Crystal record: Ba2Sr2InGa3Al4 (I4mm)

This crystal was modelled from BaSrGa2Al2 (P4mm) by replacing 25% of the Ga by In in an ordered pattern.

The geometry is from r2SCAN (500 eV cutoff) under symmetry constraints. Values from the hybrid HSE06 and PBEsol follow a separate relaxation.

Computing times, on virtual CPUs of a shared AMD EPYC server
Method | k-points | One run
r2SCAN | 6×6×6 | 2.1 min on 1 CPU
PBEsol | 6×6×6 | 80 s on 1 CPU
r2SCAN+D3(BJ)+SOC | 6×6×6 | 4 min on 2 CPUs
HSE06 | 6×6×6 | 93 s on 12 CPUs
One run is the wall time to compute the 12-atom cell from scratch, at fixed geometry with those k-points, plus any analysis of its bands, orbitals and charges, which differs between methods.

HSE06 tends to make a metal's bands too wide and its moments too large, so a GGA is often nearer to measurement. The density of states is a broadened average over interpolated bands, and can be 20% or more from the value at the Fermi level itself.

The crystal is tetragonal (I4mm). Its primitive cell in POSCAR format:
Ba2Sr2InGa3Al4
1.0
-4.5138 4.5138 0
-4.5138 -4.5138 0
4.5138 0 8.0768
Al In Ga Sr Ba
4 1 3 2 2
Direct
0.077 0.077 0.6741
0.5971 0.5971 0.6741
0.5971 0.077 0.6741
0.077 0.5971 0.6741
0.2345 0.2345 0.4689
0.7352 0.7352 0.4704
0.4331 0.9331 0.8661
0.9331 0.4331 0.8661
0.1797 0.6797 0.3593
0.6797 0.1797 0.3593
0.002 0.002 0.0041
0.4976 0.4976 0.9952

At 0 K, r2SCAN finds no imaginary vibration at the zone centre. Its r2SCAN energy of mixing from BaSrGa2Al2 and BaSrIn2Al2 in the P4mm structure is +5 meV/atom.

Property | r2SCAN | HSE06 | PBEsol
Formation energy (eV/atom) | −0.442 | −0.414 | −0.396
Volume per atom (Å³) | 27.43 | 27.57 | 26.45
Bulk modulus (GPa) | n/a | n/a | 35
Density of states within 0.4 eV of E_F (states/eV per atom) | 0.29 | 0.24 | 0.37
Shear modulus (GPa) | n/a | n/a | 25
Debye temperature from elasticity (K) | n/a | n/a | 260

It has no band gap in r2SCAN. It has none in HSE06 either.